Relaxed structures: Zn2SnGeN4

The amount of C in Zn2SnGeN4 was varied, by putting it in place of one N atom (site 3 of 4) in cells of 32 and 16 atoms. In each cell the atoms and the lattice relaxed.

C substituting for N (site 3 of 4) in Zn2SnGeN4 (Pc), 6.25% C, spin-polarized, relaxed in PBE (VASP):
32
Lattice="-5.4125 -0.0184 -5.679 5.4336 -0.0241 -5.6989 -5.4196 -6.6847 -0.0149" pbc="T T T"
N -6.249 -5.923 -9.021
Ge -2.669 -5.949 -9.039
Zn -2.661 -2.477 -8.963
N -0.608 -2.513 -8.987
C -3.282 -4.311 -8.191
Sn -5.407 -4.274 -8.083
Zn 0.022 -0.824 -8.05
N 2.107 -0.768 -7.98
N -3.325 -0.739 -7.975
Zn -8.135 -4.235 -6.153
Zn -2.671 -4.191 -6.155
Ge -2.692 -0.806 -6.165
N -0.806 -0.82 -6.176
Ge 2.734 -0.804 -6.171
N -6.094 -4.215 -6.133
N -0.619 -4.218 -6.134
N -3.319 -2.395 -5.329
N 2.11 -2.399 -5.325
N -8.746 -6.007 -5.152
N -3.325 -5.979 -5.169
Zn -5.412 -5.899 -5.224
Zn 0.013 -5.915 -5.204
Sn -5.418 -2.476 -5.246
Sn 0.013 -2.464 -5.233
N -6.207 -5.929 -3.349
Ge -2.709 -5.906 -3.338
Zn -2.714 -2.493 -3.302
N -0.674 -2.503 -3.295
N -3.342 -4.32 -2.502
Sn -5.438 -4.259 -2.401
Zn 0.006 -0.831 -2.36
N -0.816 -0.792 -0.479

C substituting for N (site 3 of 4) in Zn2SnGeN4 (Pc), 12.5% C, spin-polarized, relaxed in PBE (VASP):
16
Lattice="-5.448 0.0074 0.0168 0.0176 -0.0369 -5.6919 0.0092 -6.6873 -0.0432" pbc="T T T"
N -3.324 -2.405 -5.313
N -3.329 -6.011 -5.198
Zn -5.422 -5.917 -5.22
Sn -5.426 -2.482 -5.234
Ge -2.692 -5.919 -3.372
N -0.806 -5.94 -3.375
Zn -2.691 -2.476 -3.281
N -0.653 -2.502 -3.306
C -3.323 -4.299 -2.499
Sn -0.002 -4.274 -2.415
Zn -5.433 -0.821 -2.349
N -3.347 -0.743 -2.284
Zn -2.709 -4.174 -0.485
N -0.665 -4.196 -0.451
Ge -2.708 -0.781 -0.477
N -0.819 -0.796 -0.487
